Relaxed structures: CuF2

Biaxial strain was applied to CuF2 in the (001) plane. Positive strain is tensile. The atoms and the rest of the lattice relaxed, so that the only stress is the imposed one.

CuF2 (P42/mnm), spin-polarized, unstable to distortion according to a learned potential, relaxed in PBEsol:
{"group": "P4_2/mnm", "cell": {"a": 4.662, "c": 3.091}, "sites": [["Cu", "2b", 0, 0, 0.5], ["F", "4g", 0.1953, 0.8047, 0]]}

CuF2 (P42/mnm), -2.4% biaxial strain in the (001) plane, spin-polarized, relaxed in PBEsol:
{"group": "P4_2/mnm", "cell": {"a": 4.549, "c": 3.183}, "sites": [["Cu", "2b", 0, 0, 0.5], ["F", "4g", 0.1971, 0.8029, 0]]}

CuF2 (P42/mnm), -1.2% biaxial strain in the (001) plane, spin-polarized, relaxed in PBEsol:
{"group": "P4_2/mnm", "cell": {"a": 4.604, "c": 3.136}, "sites": [["Cu", "2b", 0, 0, 0.5], ["F", "4g", 0.1966, 0.8034, 0]]}

CuF2 (P42/mnm), +1.2% biaxial strain in the (001) plane, spin-polarized, relaxed in PBEsol:
{"group": "P4_2/mnm", "cell": {"a": 4.716, "c": 3.052}, "sites": [["Cu", "2b", 0, 0, 0.5], ["F", "4g", 0.1935, 0.8065, 0]]}

CuF2 (P42/mnm), +2.4% biaxial strain in the (001) plane, spin-polarized, relaxed in PBEsol:
{"group": "P4_2/mnm", "cell": {"a": 4.772, "c": 3.016}, "sites": [["Cu", "2b", 0, 0, 0.5], ["F", "4g", 0.1912, 0.8088, 0]]}

CuF2 (P42/mnm), +2.4% biaxial strain in the (001) plane, other dimensions held, spin-polarized, relaxed in PBEsol:
{"group": "P4_2/mnm", "cell": {"a": 4.772, "c": 3.093}, "sites": [["Cu", "2b", 0, 0, 0.5], ["F", "4g", 0.1901, 0.8099, 0]]}
